Crystal record: Na2AlGaS4 (I-42m)

Na2AlGaS4 was built from NaAlSe2 (I4/mcm) by replacing 50% of the Al by Ga in an ordered pattern, then replacing Se by S.

Method
Our DFT code relaxed the cell in r2SCAN, with our DFT code's soft PAW datasets, plane waves to 500 eV, Gaussian smearing of 0.02 eV. That geometry also served for the hybrid HSE06 (our DFT code). A copy was also relaxed with PBEsol (our DFT code).

Computing times, on virtual CPUs of a shared AMD EPYC server
Method | k-points | One run
r2SCAN (our DFT code) | 5×5×5 | 25 s on 1 CPU
PBEsol (our DFT code) | 5×5×5 | 18 s on 1 CPU
r2SCAN-L (VASP) | 5×5×5 | not given
r2SCANh (VASP) | 3×3×3 | not given
HSE06 (our DFT code) | 3×3×3 | 32 s on 1 CPU
HSE06+BSE (VASP) | 7×7×7 | not given
One run is the wall time to compute the 8-atom cell from scratch, at fixed geometry with those k-points, plus any analysis of its bands, orbitals and charges, which differs between methods. The time of a method with +BSE in its name includes its semilocal bands and screening, but not the run whose gap it borrows.

The formation energy's elemental references include the S8 molecule.

Structure
data_Na2AlGaS4
_symmetry_space_group_name_H-M 'I-42m'
_symmetry_Int_Tables_number 121
_cell_length_a 7.264
_cell_length_b 7.264
_cell_length_c 6.079
_cell_angle_alpha 90
_cell_angle_beta 90
_cell_angle_gamma 90
loop_
_atom_site_label
_atom_site_fract_x
_atom_site_fract_y
_atom_site_fract_z
Na1 0 0.5 0
Ga1 0 0 0.5
Al1 0 0 0
S1 0.1662 0.1662 0.2473

Al has 4 S at 2.27 Å; Ga has 4 S at 2.30 Å.

Properties
Property | Method and value
Band gap (eV) | r2SCAN gives 3.65, HSE06 gives 4.04, PBEsol gives 2.91
Formation energy (eV/atom) | r2SCAN gives −1.254, PBEsol gives −1.075
Volume per atom (Å³) | r2SCAN gives 20.05, PBEsol gives 19.51
Mean static permittivity | r2SCAN gives 11.4, PBEsol gives 11.7
Bulk modulus (GPa) | PBEsol gives 37
Harmonic-mean electron mass (m_e) | r2SCAN gives 0.283, PBEsol gives 0.251

In r2SCAN the gap is indirect; the valence edge is mainly S p; the conduction edge is mainly Na s and S s. Excitons were added by the Bethe-Salpeter equation (HSE06+BSE, in VASP), on r2SCAN bands moved rigidly to the gap of HSE06. In tests, such excitons' binding energies lay 10 to 90% above those of published calculations. The ions are held still. In a polar crystal their screening weakens the real binding, at times severalfold if it is well under 1 eV. The equation's k-mesh and limited bands can put its refractive index 5% off, or 10% near the absorption edge. HSE06's gap is often 1 to 3 eV too narrow in a wide-gap crystal, and about 1 eV in a thin film, which puts the excitons too low by as much, and an index up to 15% too high. In HSE06+BSE, the lowest direct exciton's binding energy is 0.47 eV and the mean refractive index at 589 nm is 2.41. The binding energy counts from the smallest direct gap, and that exciton is dark or weak.

Stability
At 0 K, r2SCAN finds no imaginary vibration at the zone centre.